Computed properties of TiNb2V3N6 (P3m1)

TiNb2V3N6 was modelled from HfNb2V3N6 (P3m1; itself made from NbN by substitution) by replacing Hf by Ti.

GPAW relaxed the cell in PBE, with GPAW's PBE PAW data sets, plane waves to 850 eV, Gaussian smearing of 0.1 eV. That geometry also served for LAK (VASP). A copy was also relaxed with the machine-learned potential MACE-MPA-0.

Computing times, on virtual CPUs of a shared server
Method | k-points | One run
PBE (GPAW) | 13×13×2 | 2.2 min on 8 CPUs
LAK (VASP) | 13×13×2 | not given
MACE-MPA-0 | n/a | under 1 s on 1 CPU
One run is the wall time to compute the 12-atom cell from scratch, at fixed geometry with those k-points, plus any analysis of its bands, orbitals and charges, which differs between methods.

The density of states is a broadened average over interpolated bands, and can be 20% or more from the value at the Fermi level itself.

The crystal is trigonal (P3m1). Its primitive cell in extended XYZ format, in Å:
12
Lattice="1.4417 0 2.497 1.4417 0 -2.497 0 15.8709 0" pbc="T T T"
N 1.442 2.657 -0.832
N 1.442 15.746 -0.832
N 1.442 8.019 -0.832
N 1.442 5.468 -0.832
N 1.442 13.092 -0.832
N 1.442 10.565 -0.832
V 0 9.297 0
V 1.442 6.75 0.832
V 1.442 11.851 0.832
Nb 0 4.067 0
Nb 1.442 1.24 0.832
Ti 0 14.409 0

Formation energy (eV/atom): PBE gives −1.118, MACE-MPA-0 gives −1.147
Volume per atom (Å³): PBE gives 9.52, MACE-MPA-0 gives 9.55
Bulk modulus (GPa): MACE-MPA-0 gives 301
Density of states within 0.4 eV of E_F (states/eV per atom): PBE gives 0.42, LAK gives 0.37

It has no band gap in PBE.

At 0 K, MACE-MPA-0 finds no imaginary vibration in a supercell of 48 atoms.